Computed properties of LiLaSe2 (P-3m1)

LiLaSe2 was derived from NaLaSe2 (P-3m1) by replacing Na by Li.

Structure relaxed by r2SCAN in the program VASP. Also run on that structure: G0W0@HSE06 (VASP). Relaxed separately: PBEsol (VASP) and the machine-learned potential PET-OMAD-S.

Computing times, on virtual CPUs of a shared Intel Xeon server
Method | k-points | One run
r2SCAN (VASP) | 8×8×4 | 92 s on 1 CPU
PBEsol (VASP) | 8×8×4 | 35 s on 1 CPU
mBJ (VASP) | 8×8×4 | 8.2 min on 1 CPU
LMBJ (VASP) | 8×8×4 | 7.4 min on 1 CPU
B3LYP (VASP) | 4×4×2 | 96 s on 1 CPU
HSE06 (VASP) | 4×4×2 | 2.3 min on 1 CPU
G0W0@HSE06 (VASP) | 4×4×2 | 5.9 min on 12 CPUs
evGW@r2SCAN (VASP) | 4×4×2 | 5.1 min on 8 CPUs
G0W0+BSE (VASP) | 8×8×4 | 17 min on 16 CPUs
PET-OMAD-S | n/a | under 1 s on 1 CPU
One run is the wall time to compute the 4-atom cell from scratch, at fixed geometry with those k-points, plus any analysis of its bands, orbitals and charges, which differs between methods. The time of a method with +BSE in its name includes its semilocal bands and screening, but not the run whose gap it borrows.

A machine-learned potential finds that this structure, once disturbed, distorts and gains at least 66 meV per atom. The G0W0@HSE06 gap is rough, as its basis and k-mesh aren't fully converged.

The crystal is trigonal, P-3m1 (No. 164), with a = 4.211 Å, c = 6.923 Å. Its sites are Li 1a (0, 0, 0); Se 2d (1/3, 2/3, 0.243); La 1b (0, 0, 1/2).

At 0 K, PBEsol finds no imaginary vibration at the zone centre.

Property | Method and value
Band gap (eV) | r2SCAN gives 2.22, G0W0@HSE06 gives 2.97, PBEsol gives 1.69
Formation energy (eV/atom) | r2SCAN gives −1.916, PBEsol gives −1.639, PET-OMAD-S gives −1.582
Volume per atom (Å³) | r2SCAN gives 26.58, PBEsol gives 25.48, PET-OMAD-S gives 25.49
Mean static permittivity | PBEsol gives 29.4
Bulk modulus (GPa) | PBEsol gives 35, PET-OMAD-S gives 30
Harmonic-mean electron mass (m_e) | r2SCAN gives 0.717, PBEsol gives 0.631
Harmonic-mean hole mass (m_e) | r2SCAN gives 0.63, PBEsol gives 0.57

In r2SCAN the gap is indirect; the valence edge is mainly Se p; the conduction edge is mainly La d. evGW@r2SCAN tends to overestimate gaps. The self-consistent evGW@r2SCAN in the program VASP gives a band gap of 3.28 eV. LMBJ in the program VASP disagrees on the harmonic-mean electron mass, giving 1.564 m_e. mBJ in the program VASP disagrees on the harmonic-mean electron mass, giving 1.519 m_e. Excitons were added by the Bethe-Salpeter equation (G0W0+BSE, in VASP), on r2SCAN bands moved rigidly to the gap of G0W0@HSE06. The equation's k-mesh and limited bands can put its refractive index 5% off, or 10% near the absorption edge. Too narrow a borrowed gap puts the excitons too low by as much, and an index too high. In G0W0+BSE, the mean refractive index at 589 nm is 2.78.